Relaxed structures: RuIr3Co2

In RuIr3Co2, a fraction x of the Ru atoms was replaced by Mo. Every composition used one cell of 12 atoms with 2 of these sites, and the atoms and the lattice relaxed.

RuIr3Co2 (P-1), spin-polarized, not the ground state, relaxed in PBEsol:
{"group": "P-1", "cell": {"a": 2.655, "b": 4.518, "c": 6.95, "alpha": 76.95, "beta": 79.01, "gamma": 72.94}, "sites": [["Co", "2i", 0.3312, 0.9971, 0.341], ["Ir", "1a", 0, 0, 0], ["Ir", "2i", 0.335, 0.5059, 0.8242], ["Ru", "1g", 0, 0.5, 0.5]]}

RuIr3Co2 (P-1), spin-polarized, not the ground state, relaxed in r2SCAN (doubtful):
{"group": "P-1", "cell": {"a": 2.682, "b": 4.574, "c": 7.002, "alpha": 76.73, "beta": 79.02, "gamma": 73.04}, "sites": [["Co", "2i", 0.3278, 0.9993, 0.3435], ["Ir", "1a", 0, 0, 0], ["Ir", "2i", 0.336, 0.5034, 0.8253], ["Ru", "1g", 0, 0.5, 0.5]]}

MoRuIr6Co4 (P-1), spin-polarized, relaxed in r2SCAN (doubtful):
{"group": "P-1", "cell": {"a": 4.572, "b": 5.37, "c": 7.033, "alpha": 79.15, "beta": 77.08, "gamma": 73.09}, "sites": [["Co", "2i", 0.0004, 0.6671, 0.3387], ["Co", "2i", 0.0026, 0.1628, 0.3416], ["Ir", "1a", 0, 0, 0], ["Ir", "1c", 0, 0.5, 0], ["Ir", "2i", 0.4982, 0.331, 0.1749], ["Ir", "2i", 0.4997, 0.1689, 0.8244], ["Mo", "1h", 0.5, 0.5, 0.5], ["Ru", "1f", 0.5, 0, 0.5]]}

MoIr3Co2 (P-1), spin-polarized, relaxed in PBEsol:
{"group": "P-1", "cell": {"a": 2.677, "b": 4.542, "c": 7.005, "alpha": 77.1, "beta": 79.02, "gamma": 72.89}, "sites": [["Co", "2i", 0.3287, 0.003, 0.3397], ["Ir", "1a", 0, 0, 0], ["Ir", "2i", 0.3371, 0.501, 0.8245], ["Mo", "1g", 0, 0.5, 0.5]]}

MoIr3Co2 (P-1), spin-polarized, relaxed in r2SCAN (doubtful):
{"group": "P-1", "cell": {"a": 2.698, "b": 4.582, "c": 7.059, "alpha": 77.17, "beta": 79.01, "gamma": 72.92}, "sites": [["Co", "2i", 0.3283, 0.0045, 0.3384], ["Ir", "1a", 0, 0, 0], ["Ir", "2i", 0.3393, 0.4977, 0.8244], ["Mo", "1g", 0, 0.5, 0.5]]}
